Monoclinic Mg3Nb2O8 from first principles

The starting structure is a calculated one from the Alexandria database (agm005646862).

Method
We optimised the atoms and lattice with plane-wave HSE06 in our DFT code, keeping the symmetry. We then ran SCAN (VASP) on the result. For comparison we relaxed it with r2SCAN (our DFT code) and the machine-learned potential MACE-MPA-0.

Computing times, on virtual CPUs of a shared AMD EPYC server
Method | k-points | One run
HSE06 (our DFT code) | 3×3×3 | 72 s on 1 CPU
r2SCAN (our DFT code) | 5×5×5 | 50 s on 1 CPU
SCAN (VASP) | 5×5×5 | not given
MVS (VASP) | 5×5×5 | not given
HISS (our DFT code) | 3×3×3 | 67 s on 1 CPU
HSE06+BSE (VASP) | 4×4×4 | not given
MACE-MPA-0 | n/a | under 1 s on 1 CPU
One run is the wall time to compute the 13-atom cell from scratch, at fixed geometry with those k-points, plus any analysis of its bands, orbitals and charges, which differs between methods. Semilocal runs correct the energies, forces and stresses of HSE06 (our DFT code) and HISS (our DFT code) for a coarse k-mesh, and a single run's time leaves them out. The time of a method with +BSE in its name includes its semilocal bands and screening, but not the run whose gap it borrows.

The HSE06 k-mesh is coarse, which can put its gap about 0.05 eV off.

Structure
The crystal is monoclinic (C2/m). Its primitive cell in fractional coordinates:
a, b, c = 6.047, 6.047, 5.179 Å; α, β, γ = 108.4°, 108.4°, 60.41°
O 0.1168 0.1168 0.7443
O 0.8832 0.8832 0.2557
O 0.3832 0.3832 0.2303
O 0.6168 0.6168 0.7697
O 0.8639 0.3721 0.2526
O 0.1361 0.6279 0.7474
O 0.6279 0.1361 0.7474
O 0.3721 0.8639 0.2526
Mg 0 0 0
Mg 0.7431 0.2569 0.5
Mg 0.2569 0.7431 0.5
Nb 0.3121 0.3121 0.8509
Nb 0.6879 0.6879 0.1491

Mg has 6 O at 2.08 to 2.11 Å; Nb has 4 O at 1.83 to 1.91 Å.

Properties
Property | Method and value
Band gap (eV) | HSE06 gives 6.08, r2SCAN gives 4.82, SCAN gives 4.90
Formation energy (eV/atom) | HSE06 gives −2.795, r2SCAN gives −2.953, MACE-MPA-0 gives −2.809
Volume per atom (Å³) | HSE06 gives 11.79, r2SCAN gives 11.78, MACE-MPA-0 gives 12.38
Bulk modulus (GPa) | MACE-MPA-0 gives 104
Harmonic-mean electron mass (m_e) | r2SCAN gives 2.477
Shear modulus (GPa) | MACE-MPA-0 gives 53

In HSE06 the gap is indirect. Excitons were added by the Bethe-Salpeter equation (HSE06+BSE, in VASP), on PBEsol bands moved rigidly to the gap of HSE06. In tests, such excitons' binding energies lay up to 35% above those of published calculations. The ions are held still. In a polar crystal their screening weakens the real binding, at times severalfold if it is well under 1 eV. The equation's k-mesh and limited bands can put its refractive index 5% off, or 10% near the absorption edge. HSE06's gap is often 1 to 3 eV too narrow in a wide-gap crystal, and about 1 eV in a thin film, which puts the excitons too low by as much, and an index up to 15% too high. In HSE06+BSE, the lowest direct exciton's binding energy is 1.73 eV, the lowest bright exciton's energy is 4.80 eV and the mean refractive index at 589 nm is 1.96. The binding energy counts from the smallest direct gap, and that exciton is dark or weak.

Stability
At 0 K, HSE06 finds no imaginary vibration at the zone centre.